Tetragonal NaMg2GaO4 from first principles

NaMg2GaO4 was derived from AgZn2GaO4 (I-42m) by replacing Zn by Mg, then replacing Ag by Na.

Structure relaxed by HSE06 in our DFT code. Also run on that structure: rSCAN (VASP). Relaxed separately: r2SCAN (our DFT code) and the machine-learned potential MACE-MPA-0.

Computing times, on virtual CPUs of a shared AMD EPYC server
Method | k-points | One run
HSE06 (our DFT code) | 10×10×10 | 49 s on 12 CPUs
HSE06 (VASP) | 3×3×3 | not given
r2SCAN (our DFT code) | 10×10×10 | 68 s on 1 CPU
rSCAN (VASP) | 10×10×10 | not given
HSE06+BSE (VASP) | 7×7×7 | not given
MACE-MPA-0 | n/a | under 1 s on 1 CPU
One run is the wall time to compute the 8-atom cell from scratch, at fixed geometry with those k-points, plus any analysis of its bands, orbitals and charges, which differs between methods. Semilocal runs correct the energies, forces and stresses of HSE06 (VASP) for a coarse k-mesh, and a single run's time leaves them out. The time of a method with +BSE in its name includes its semilocal bands and screening, but not the run whose gap it borrows.

The crystal is tetragonal (I-42m). Its primitive cell in extended XYZ format, in Å:
8
Lattice="4.2336 -2.4182 2.4182 4.2336 2.4182 -2.4182 -4.2336 2.4182 2.4182" pbc="T T T"
O 3.108 1.041 -1.041
O 1.126 1.377 1.377
O 3.108 -1.041 1.041
O 5.359 1.041 1.041
Mg 2.117 2.418 0
Mg 2.117 0 2.418
Ga 4.234 0 0
Na 0 0 0

Na has 4 O at 2.25 Å; Mg has 4 O at 1.99 Å; Ga has 4 O at 1.85 Å.

Property | Method and value
Band gap (eV) | HSE06 gives 4.82, r2SCAN gives 3.79, rSCAN gives 3.72
Formation energy (eV/atom) | HSE06 gives −2.284, r2SCAN gives −2.422, MACE-MPA-0 gives −2.357
Volume per atom (Å³) | HSE06 gives 12.38, r2SCAN gives 12.32, MACE-MPA-0 gives 12.83
Bulk modulus (GPa) | MACE-MPA-0 gives 92
Harmonic-mean electron mass (m_e) | r2SCAN gives 0.361, rSCAN gives 0.360
Shear modulus (GPa) | MACE-MPA-0 gives 36
Debye temperature from elasticity (K) | MACE-MPA-0 gives 470

In HSE06 the gap is nearly direct; the conduction edge is mainly O s and Mg s. Excitons were added by the Bethe-Salpeter equation (HSE06+BSE, in VASP), on r2SCAN bands moved rigidly to the gap of HSE06. In tests, such excitons' binding energies lay 10 to 90% above those of published calculations. The ions are held still. In a polar crystal their screening weakens the real binding, at times severalfold if it is well under 1 eV. The equation's k-mesh and limited bands can put its refractive index 5% off, or 10% near the absorption edge. HSE06's gap is often 1 to 3 eV too narrow in a wide-gap crystal, and about 1 eV in a thin film, which puts the excitons too low by as much, and an index up to 15% too high. In HSE06+BSE, the lowest direct exciton's binding energy is 0.69 eV, the lowest bright exciton's energy is 4.19 eV and the mean refractive index at 589 nm is 1.80. The binding energy counts from the smallest direct gap, and that exciton is bright.

At 0 K, PBEsol in the program VASP finds no imaginary vibration at the zone centre.